Relaxed structures: Al3PAs2

In Al3PAs2, every P atom was replaced by N or Sb. Each began in the structure of Al3PAs2, and the atoms and the lattice relaxed within its symmetry.

Al3PAs2 (Imm2), relaxed in revPBE (SIESTA):
{"group": "Imm2", "cell": {"a": 4.033, "b": 12.099, "c": 5.704}, "sites": [["Al", "2a", 0, 0, 0.012], ["Al", "4d", 0, 0.3381, 0.9939], ["As", "4d", 0, 0.1659, 0.7506], ["P", "2b", 0, 0.5, 0.749]]}

Al3NAs2 (Imm2), relaxed in PBEsol (Quantum ESPRESSO):
{"group": "Imm2", "cell": {"a": 3.69, "b": 11.245, "c": 5.136}, "sites": [["Al", "2a", 0, 0, 0.0708], ["Al", "4d", 0, 0.3608, 0.9594], ["As", "4d", 0, 0.1628, 0.7558], ["N", "2b", 0, 0.5, 0.7487]]}

Al3NAs2 (Imm2), relaxed in revPBE (SIESTA):
{"group": "Imm2", "cell": {"a": 3.759, "b": 11.386, "c": 5.236}, "sites": [["Al", "2a", 0, 0, 0.9317], ["Al", "4d", 0, 0.3609, 0.0387], ["As", "4d", 0, 0.1631, 0.2456], ["N", "2b", 0, 0.5, 0.2496]]}

Al3SbAs2 (Imm2), relaxed in PBEsol (Quantum ESPRESSO):
{"group": "Imm2", "cell": {"a": 4.126, "b": 12.379, "c": 5.834}, "sites": [["Al", "2a", 0, 0, 0.9751], ["Al", "4d", 0, 0.3243, 0.0122], ["As", "4d", 0, 0.1686, 0.7492], ["Sb", "2b", 0, 0.5, 0.7523]]}

Al3SbAs2 (Imm2), relaxed in revPBE (SIESTA):
{"group": "Imm2", "cell": {"a": 4.207, "b": 12.619, "c": 5.95}, "sites": [["Al", "2a", 0, 0, 0.9764], ["Al", "4d", 0, 0.3247, 0.0115], ["As", "4d", 0, 0.1685, 0.7494], ["Sb", "2b", 0, 0.5, 0.7518]]}
